Relaxed structures: K5RbS6

One point defect at a time was put into K5RbS6: S vacancy (site 1 of 2); O interstitial. The perfect cell has 36 atoms. Its lattice was held, and the atoms relaxed.

A neutral S vacancy (site 1 of 2) in K5RbS6 (Amm2), 36-atom cell, relaxed in PBE:
35
Lattice="4.2888 -7.4643 5.9913 8.6399 0 -5.9913 4.3511 7.4643 5.9913" pbc="T T T"
Rb 10.204 -2.721 -2.967
K 5.493 -0.005 -2.95
K 10.229 2.716 -2.95
S 8.597 0.075 -2.502
K 7.389 2.178 -0.172
K 7.382 -2.167 -0.146
K 11.145 -0.005 -0.146
K 11.609 -5.168 0.114
K 2.666 -0.018 0.066
K 11.665 5.152 0.066
S 8.595 -4.992 1.09
S 4.385 -2.473 1.088
S 12.975 -2.476 1.09
S 4.316 2.435 1.085
S 12.919 2.431 1.088
S 8.713 4.961 1.085
S 8.61 0.052 1.958
K 5.86 -4.77 3.011
Rb 10.181 -2.682 3.019
K 5.562 -0.003 3.014
K 14.16 -0.001 3.011
K 10.193 2.658 3.014
Rb 5.916 4.74 2.993
S 8.611 0.05 4.104
S 8.576 -5.025 4.928
S 4.345 -2.504 4.933
S 13.013 -2.475 4.928
S 12.966 2.45 4.933
S 4.306 2.459 4.932
S 8.698 4.983 4.932
K 7.312 -2.292 6.023
K 11.289 -0.008 6.023
K 7.312 2.311 6.031
S 8.61 0.051 8.038
S 8.62 0.035 10.183

A neutral O interstitial in K5RbS6 (Amm2), 36-atom cell, relaxed in PBE:
37
Lattice="4.2888 -7.4643 5.9913 8.6399 0 -5.9913 4.3511 7.4643 5.9913" pbc="T T T"
S 8.658 0.013 -4.128
Rb 10.296 -2.753 -3.079
K 5.615 0.004 -3.08
K 10.25 2.642 -3.028
S 8.682 0.03 -1.99
K 11.641 -5.175 -0.055
K 7.492 -2.32 -0.122
K 2.574 0.059 -0.117
K 11.327 -0.07 -0.04
K 7.368 2.264 -0.042
K 11.707 5.122 -0.028
S 4.523 -2.206 0.936
S 8.623 -5.046 1.019
S 4.362 2.371 1.03
S 12.957 2.391 1.037
S 13.054 -2.508 1.088
S 8.754 4.936 1.058
O 4.014 -3.552 1.627
S 8.657 0.005 1.886
K 10.265 2.619 2.939
K 5.846 -4.875 2.958
Rb 10.237 -2.736 2.965
K 14.222 -0.06 2.965
K 5.632 0.018 3.042
Rb 5.936 4.698 2.956
S 8.681 0.011 4.026
S 8.792 5.052 4.821
S 8.657 -5.055 4.872
S 4.41 -2.538 4.931
S 13.036 -2.535 4.899
S 4.337 2.405 4.881
S 12.994 2.392 4.861
K 7.368 -2.366 5.956
K 11.329 -0.064 5.964
K 7.328 2.171 5.994
S 8.655 -0.097 7.873
S 8.613 -0.035 10.01
